Relaxed structures: TaAu4

In TaAu4, a fraction x of the Ta atoms was replaced by Sc. Every composition used one cell of 10 atoms with 2 of these sites, and the atoms and the lattice relaxed.

TaAu4 (I4/m), relaxed in WC (Quantum ESPRESSO):
{"group": "I4/m", "cell": {"a": 6.384, "c": 4.18}, "sites": [["Au", "8h", 0.1053, 0.7048, 0.5], ["Ta", "2a", 0, 0, 0]]}

TaAu4 (I4/m), relaxed in SG4 (VASP):
{"group": "I4/m", "cell": {"a": 6.36, "c": 4.165}, "sites": [["Au", "8h", 0.105, 0.7046, 0.5], ["Ta", "2a", 0, 0, 0]]}

TaAu4 (I4/m), relaxed in LAK (VASP):
{"group": "I4/m", "cell": {"a": 6.517, "c": 4.335}, "sites": [["Au", "8h", 0.1086, 0.7071, 0.5], ["Ta", "2a", 0, 0, 0]]}

ScTaAu8 (P4/m), relaxed in WC (Quantum ESPRESSO):
{"group": "P4/m", "cell": {"a": 6.507, "c": 4.048}, "sites": [["Au", "4j", 0.2063, 0.604, 0], ["Au", "4k", 0.1065, 0.2979, 0.5], ["Sc", "1a", 0, 0, 0], ["Ta", "1d", 0.5, 0.5, 0.5]]}

ScTaAu8 (P4/m), relaxed in SG4 (VASP):
{"group": "P4/m", "cell": {"a": 6.488, "c": 4.031}, "sites": [["Au", "4j", 0.2063, 0.6038, 0], ["Au", "4k", 0.1063, 0.2984, 0.5], ["Sc", "1a", 0, 0, 0], ["Ta", "1d", 0.5, 0.5, 0.5]]}

ScTaAu8 (P4/m), relaxed in LAK (VASP):
{"group": "P4/m", "cell": {"a": 6.703, "c": 4.158}, "sites": [["Au", "4j", 0.2102, 0.6026, 0], ["Au", "4k", 0.1094, 0.2944, 0.5], ["Sc", "1a", 0, 0, 0], ["Ta", "1d", 0.5, 0.5, 0.5]]}

ScAu4 (I4/m), relaxed in WC (Quantum ESPRESSO):
{"group": "I4/m", "cell": {"a": 6.558, "c": 4.028}, "sites": [["Au", "8h", 0.1018, 0.7024, 0.5], ["Sc", "2a", 0, 0, 0]]}

ScAu4 (I4/m), relaxed in SG4 (VASP):
{"group": "I4/m", "cell": {"a": 6.535, "c": 4.021}, "sites": [["Au", "8h", 0.1016, 0.702, 0.5], ["Sc", "2a", 0, 0, 0]]}

ScAu4 (I4/m), relaxed in LAK (VASP):
{"group": "I4/m", "cell": {"a": 6.802, "c": 4.125}, "sites": [["Au", "8h", 0.1019, 0.7061, 0.5], ["Sc", "2a", 0, 0, 0]]}
